Relaxed structures: CaCd2P2

In CaCd2P2 at 6 GPa, every Ca atom was replaced by Mg, Sr, Ba or Eu. Each began in the structure of CaCd2P2, and the atoms and the lattice relaxed at 6 GPa within its symmetry.

MgCd2P2 (P-3m1), at 6 GPa, relaxed in PBEsol (VASP):
{"group": "P-3m1", "cell": {"a": 4.064, "c": 6.523}, "sites": [["Cd", "2d", "1/3", "2/3", 0.6339], ["Mg", "1a", 0, 0, 0], ["P", "2d", "1/3", "2/3", 0.2106]]}

SrCd2P2 (P-3m1), at 6 GPa, relaxed in PBEsol (VASP):
{"group": "P-3m1", "cell": {"a": 4.216, "c": 6.94}, "sites": [["Cd", "2d", "1/3", "2/3", 0.636], ["P", "2d", "1/3", "2/3", 0.2471], ["Sr", "1a", 0, 0, 0]]}

BaCd2P2 (P-3m1), at 6 GPa, relaxed in PBEsol (VASP):
{"group": "P-3m1", "cell": {"a": 4.26, "c": 7.232}, "sites": [["Ba", "1a", 0, 0, 0], ["Cd", "2d", "1/3", "2/3", 0.6321], ["P", "2d", "1/3", "2/3", 0.2605]]}

EuCd2P2 (P-3m1), at 6 GPa, spin-polarized, relaxed in PBEsol (VASP):
{"group": "P-3m1", "cell": {"a": 4.19, "c": 6.693}, "sites": [["Cd", "2d", "1/3", "2/3", 0.6401], ["Eu", "1a", 0, 0, 0], ["P", "2d", "1/3", "2/3", 0.2353]]}
